Relaxed structures: In3GaPSb3

Biaxial strain was applied to In3GaPSb3 in the (001) plane. Positive strain is tensile. Indices refer to the conventional cell of the ordered crystal (Pmm2). On the tetragonal axes of the simpler crystal in which Ga and In aren't told apart, (001) is of the type {001}. The atoms and the rest of the lattice relaxed, so that the only stress is the imposed one.

In3GaPSb3 (Pmm2), +0.75% biaxial strain in the (001) plane, relaxed in PBEsol:
{"group": "Pmm2", "cell": {"a": 4.455, "b": 4.461, "c": 12.423}, "sites": [["Ga", "1a", 0, 0, 0.4935], ["In", "1a", 0, 0, 0.0193], ["In", "1d", 0.5, 0.5, 0.2389], ["In", "1d", 0.5, 0.5, 0.7488], ["P", "1b", 0, 0.5, 0.129], ["Sb", "1b", 0, 0.5, 0.6121], ["Sb", "1c", 0.5, 0, 0.375], ["Sb", "1c", 0.5, 0, 0.8835]]}

In3GaPSb3 (Pmm2), +1.5% biaxial strain in the (001) plane, relaxed in PBEsol:
{"group": "Pmm2", "cell": {"a": 4.488, "b": 4.494, "c": 12.321}, "sites": [["Ga", "1a", 0, 0, 0.4934], ["In", "1a", 0, 0, 0.0195], ["In", "1d", 0.5, 0.5, 0.2388], ["In", "1d", 0.5, 0.5, 0.7488], ["P", "1b", 0, 0.5, 0.129], ["Sb", "1b", 0, 0.5, 0.6121], ["Sb", "1c", 0.5, 0, 0.3748], ["Sb", "1c", 0.5, 0, 0.8837]]}

In3GaPSb3 (Pmm2), +2.25% biaxial strain in the (001) plane, relaxed in PBEsol:
{"group": "Pmm2", "cell": {"a": 4.521, "b": 4.527, "c": 12.207}, "sites": [["Ga", "1a", 0, 0, 0.4933], ["In", "1a", 0, 0, 0.0195], ["In", "1d", 0.5, 0.5, 0.2386], ["In", "1d", 0.5, 0.5, 0.7489], ["P", "1b", 0, 0.5, 0.129], ["Sb", "1b", 0, 0.5, 0.6122], ["Sb", "1c", 0.5, 0, 0.3746], ["Sb", "1c", 0.5, 0, 0.8839]]}

In3GaPSb3 (Pmm2), +2.25% biaxial strain in the (001) plane, other dimensions held, relaxed in PBEsol:
{"group": "Pmm2", "cell": {"a": 4.521, "b": 4.527, "c": 12.523}, "sites": [["Ga", "1a", 0, 0, 0.4935], ["In", "1a", 0, 0, 0.0191], ["In", "1d", 0.5, 0.5, 0.239], ["In", "1d", 0.5, 0.5, 0.7489], ["P", "1b", 0, 0.5, 0.1289], ["Sb", "1b", 0, 0.5, 0.6124], ["Sb", "1c", 0.5, 0, 0.3747], ["Sb", "1c", 0.5, 0, 0.8835]]}
